Tetragonal Fe2RhNi from first principles

Fe2RhNi was modelled from Fe2CoNi (P4/mmm; itself made from CoFe by substitution) by replacing Co by Rh.

Method
The geometry is from PBE (VASP, 450 eV cutoff) under symmetry constraints. Values from the machine-learned potential PET-OMat-S follow a separate relaxation.

Computing times, on virtual CPUs of a shared server
Method | k-points | One run
PBE (VASP) | 12×12×4 | 2.9 min on 6 CPUs
PET-OMat-S | n/a | under 1 s on 1 CPU
One run is the wall time to compute the 8-atom cell from scratch, at fixed geometry with those k-points, plus any analysis of its bands, orbitals and charges, which differs between methods.

A machine-learned potential finds that this structure, once disturbed, distorts and gains at least 17 meV per atom. The density of states is a broadened average over interpolated bands, and can be 20% or more from the value at the Fermi level itself. Bulk Fe2RhNi was computed with parallel spins. At its relaxed geometry under PBE, one antiparallel start ends within 15 meV per magnetic atom, so the true order is left open.

Properties
Property | Method and value
Formation energy (eV/atom) | PBE gives 0.006, PET-OMat-S gives 0.000
Spin moment per atom (μB) | PBE gives 1.88
Volume per atom (Å³) | PBE gives 12.54, PET-OMat-S gives 12.51
Density of states at E_F (states/eV per atom) | PBE gives 1.03

It has no band gap in PBE, and the states at the Fermi level are mainly Fe d and Ni d.

Stability
At 0 K, PET-OMat-S finds almost no stiffness against one strain.

Structure
The crystal is tetragonal (P4/mmm). Its primitive cell in POSCAR format:
Fe2RhNi
1.0
3.0194 0 0
0 3.0194 0
0 0 11.0078
Fe Rh Ni
4 2 2
Direct
0 0 0.7281
0 0 0.5
0 0 0.2719
0 0 0
0.5 0.5 0.1357
0.5 0.5 0.8643
0.5 0.5 0.6154
0.5 0.5 0.3846